Relaxed structures: TaC

Biaxial strain was applied to TaC in the (111) plane. Positive strain is tensile. The atoms and the rest of the lattice relaxed, so that the only stress is the imposed one.

TaC (Fm-3m), relaxed in rVV10 (VASP):
{"group": "Fm-3m", "cell": {"a": 4.511}, "sites": [["C", "4b", 0, 0, 0.5], ["Ta", "4a", 0, 0, 0]]}

TaC (Fm-3m), relaxed in HSE12 (our DFT code):
{"group": "Fm-3m", "cell": {"a": 4.445}, "sites": [["C", "4b", 0, 0, 0.5], ["Ta", "4a", 0, 0, 0]]}

TaC (Fm-3m), relaxed in rev-vdW-DF2 (CP2K):
{"group": "Fm-3m", "cell": {"a": 4.448}, "sites": [["C", "4b", 0, 0, 0.5], ["Ta", "4a", 0, 0, 0]]}

TaC (Fm-3m), -1.2% biaxial strain in the (111) plane, relaxed in r2SCAN (our DFT code):
{"group": "R-3m", "cell": {"a": 3.117, "c": 7.792}, "sites": [["C", "3b", 0, 0, 0.5], ["Ta", "3a", 0, 0, 0]]}

TaC (Fm-3m), -1.2% biaxial strain in the (111) plane, relaxed in PBEsol (ABINIT):
{"group": "R-3m", "cell": {"a": 3.101, "c": 7.756}, "sites": [["C", "3b", 0, 0, 0.5], ["Ta", "3a", 0, 0, 0]]}

TaC (Fm-3m), -1.2% biaxial strain in the (111) plane, relaxed in rVV10 (VASP):
{"group": "R-3m", "cell": {"a": 3.151, "c": 7.88}, "sites": [["C", "3b", 0, 0, 0.5], ["Ta", "3a", 0, 0, 0]]}

TaC (Fm-3m), -1.2% biaxial strain in the (111) plane, relaxed in MS-B86bl (VASP):
{"group": "R-3m", "cell": {"a": 3.115, "c": 7.789}, "sites": [["C", "3b", 0, 0, 0.5], ["Ta", "3a", 0, 0, 0]]}

TaC (Fm-3m), -1.2% biaxial strain in the (111) plane, relaxed in LAK (VASP):
{"group": "R-3m", "cell": {"a": 3.139, "c": 7.843}, "sites": [["C", "3b", 0, 0, 0.5], ["Ta", "3a", 0, 0, 0]]}

TaC (Fm-3m), -1.2% biaxial strain in the (111) plane, relaxed in HSE06 (our DFT code):
{"group": "R-3m", "cell": {"a": 3.108, "c": 7.771}, "sites": [["C", "3b", 0, 0, 0.5], ["Ta", "3a", 0, 0, 0]]}

TaC (Fm-3m), -1.2% biaxial strain in the (111) plane, relaxed in HSE12 (our DFT code):
{"group": "R-3m", "cell": {"a": 3.105, "c": 7.763}, "sites": [["C", "3b", 0, 0, 0.5], ["Ta", "3a", 0, 0, 0]]}

TaC (Fm-3m), -1.2% biaxial strain in the (111) plane, relaxed in rev-vdW-DF2 (CP2K):
{"group": "R-3m", "cell": {"a": 3.107, "c": 7.768}, "sites": [["C", "3b", 0, 0, 0.5], ["Ta", "3a", 0, 0, 0]]}

TaC (Fm-3m), -2.4% biaxial strain in the (111) plane, relaxed in r2SCAN (our DFT code):
{"group": "R-3m", "cell": {"a": 3.079, "c": 7.858}, "sites": [["C", "3b", 0, 0, 0.5], ["Ta", "3a", 0, 0, 0]]}

TaC (Fm-3m), -2.4% biaxial strain in the (111) plane, relaxed in PBEsol (ABINIT):
{"group": "R-3m", "cell": {"a": 3.064, "c": 7.825}, "sites": [["C", "3b", 0, 0, 0.5], ["Ta", "3a", 0, 0, 0]]}

TaC (Fm-3m), -2.4% biaxial strain in the (111) plane, relaxed in rVV10 (VASP):
{"group": "R-3m", "cell": {"a": 3.113, "c": 7.95}, "sites": [["C", "3b", 0, 0, 0.5], ["Ta", "3a", 0, 0, 0]]}

TaC (Fm-3m), -2.4% biaxial strain in the (111) plane, relaxed in MS-B86bl (VASP):
{"group": "R-3m", "cell": {"a": 3.077, "c": 7.859}, "sites": [["C", "3b", 0, 0, 0.5], ["Ta", "3a", 0, 0, 0]]}

TaC (Fm-3m), -2.4% biaxial strain in the (111) plane, relaxed in LAK (VASP):
{"group": "R-3m", "cell": {"a": 3.101, "c": 7.909}, "sites": [["C", "3b", 0, 0, 0.5], ["Ta", "3a", 0, 0, 0]]}

TaC (Fm-3m), -2.4% biaxial strain in the (111) plane, relaxed in HSE06 (our DFT code):
{"group": "R-3m", "cell": {"a": 3.07, "c": 7.838}, "sites": [["C", "3b", 0, 0, 0.5], ["Ta", "3a", 0, 0, 0]]}

TaC (Fm-3m), -2.4% biaxial strain in the (111) plane, relaxed in HSE12 (our DFT code):
{"group": "R-3m", "cell": {"a": 3.067, "c": 7.829}, "sites": [["C", "3b", 0, 0, 0.5], ["Ta", "3a", 0, 0, 0]]}

TaC (Fm-3m), -2.4% biaxial strain in the (111) plane, relaxed in rev-vdW-DF2 (CP2K):
{"group": "R-3m", "cell": {"a": 3.07, "c": 7.835}, "sites": [["C", "3b", 0, 0, 0.5], ["Ta", "3a", 0, 0, 0]]}

TaC (Fm-3m), -3.6% biaxial strain in the (111) plane, relaxed in r2SCAN (our DFT code):
{"group": "R-3m", "cell": {"a": 3.041, "c": 7.927}, "sites": [["C", "3b", 0, 0, 0.5], ["Ta", "3a", 0, 0, 0]]}

TaC (Fm-3m), -3.6% biaxial strain in the (111) plane, relaxed in PBEsol (ABINIT):
{"group": "R-3m", "cell": {"a": 3.026, "c": 7.897}, "sites": [["C", "3b", 0, 0, 0.5], ["Ta", "3a", 0, 0, 0]]}

TaC (Fm-3m), -3.6% biaxial strain in the (111) plane, relaxed in rVV10 (VASP):
{"group": "R-3m", "cell": {"a": 3.075, "c": 8.025}, "sites": [["C", "3b", 0, 0, 0.5], ["Ta", "3a", 0, 0, 0]]}

TaC (Fm-3m), -3.6% biaxial strain in the (111) plane, relaxed in MS-B86bl (VASP):
{"group": "R-3m", "cell": {"a": 3.039, "c": 7.93}, "sites": [["C", "3b", 0, 0, 0.5], ["Ta", "3a", 0, 0, 0]]}

TaC (Fm-3m), -3.6% biaxial strain in the (111) plane, relaxed in LAK (VASP):
{"group": "R-3m", "cell": {"a": 3.063, "c": 7.977}, "sites": [["C", "3b", 0, 0, 0.5], ["Ta", "3a", 0, 0, 0]]}

TaC (Fm-3m), -3.6% biaxial strain in the (111) plane, relaxed in HSE06 (our DFT code):
{"group": "R-3m", "cell": {"a": 3.033, "c": 7.908}, "sites": [["C", "3b", 0, 0, 0.5], ["Ta", "3a", 0, 0, 0]]}

TaC (Fm-3m), -3.6% biaxial strain in the (111) plane, relaxed in HSE12 (our DFT code):
{"group": "R-3m", "cell": {"a": 3.03, "c": 7.898}, "sites": [["C", "3b", 0, 0, 0.5], ["Ta", "3a", 0, 0, 0]]}

TaC (Fm-3m), -3.6% biaxial strain in the (111) plane, relaxed in rev-vdW-DF2 (CP2K):
{"group": "R-3m", "cell": {"a": 3.032, "c": 7.905}, "sites": [["C", "3b", 0, 0, 0.5], ["Ta", "3a", 0, 0, 0]]}

TaC (Fm-3m), -3.6% biaxial strain in the (111) plane, other dimensions held, relaxed in r2SCAN (our DFT code):
{"group": "R-3m", "cell": {"a": 3.041, "c": 7.728}, "sites": [["C", "3b", 0, 0, 0.5], ["Ta", "3a", 0, 0, 0]]}

TaC (Fm-3m), -3.6% biaxial strain in the (111) plane, other dimensions held, relaxed in PBEsol (ABINIT):
{"group": "R-3m", "cell": {"a": 3.026, "c": 7.689}, "sites": [["C", "3b", 0, 0, 0.5], ["Ta", "3a", 0, 0, 0]]}

TaC (Fm-3m), -3.6% biaxial strain in the (111) plane, other dimensions held, relaxed in rVV10 (VASP):
{"group": "R-3m", "cell": {"a": 3.075, "c": 7.813}, "sites": [["C", "3b", 0, 0, 0.5], ["Ta", "3a", 0, 0, 0]]}

TaC (Fm-3m), -3.6% biaxial strain in the (111) plane, other dimensions held, relaxed in MS-B86bl (VASP):
{"group": "R-3m", "cell": {"a": 3.039, "c": 7.722}, "sites": [["C", "3b", 0, 0, 0.5], ["Ta", "3a", 0, 0, 0]]}

TaC (Fm-3m), -3.6% biaxial strain in the (111) plane, other dimensions held, relaxed in LAK (VASP):
{"group": "R-3m", "cell": {"a": 3.063, "c": 7.782}, "sites": [["C", "3b", 0, 0, 0.5], ["Ta", "3a", 0, 0, 0]]}

TaC (Fm-3m), -3.6% biaxial strain in the (111) plane, other dimensions held, relaxed in HSE06 (our DFT code):
{"group": "R-3m", "cell": {"a": 3.033, "c": 7.706}, "sites": [["C", "3b", 0, 0, 0.5], ["Ta", "3a", 0, 0, 0]]}

TaC (Fm-3m), -3.6% biaxial strain in the (111) plane, other dimensions held, relaxed in HSE12 (our DFT code):
{"group": "R-3m", "cell": {"a": 3.03, "c": 7.698}, "sites": [["C", "3b", 0, 0, 0.5], ["Ta", "3a", 0, 0, 0]]}

TaC (Fm-3m), -3.6% biaxial strain in the (111) plane, other dimensions held, relaxed in rev-vdW-DF2 (CP2K):
{"group": "R-3m", "cell": {"a": 3.032, "c": 7.704}, "sites": [["C", "3b", 0, 0, 0.5], ["Ta", "3a", 0, 0, 0]]}
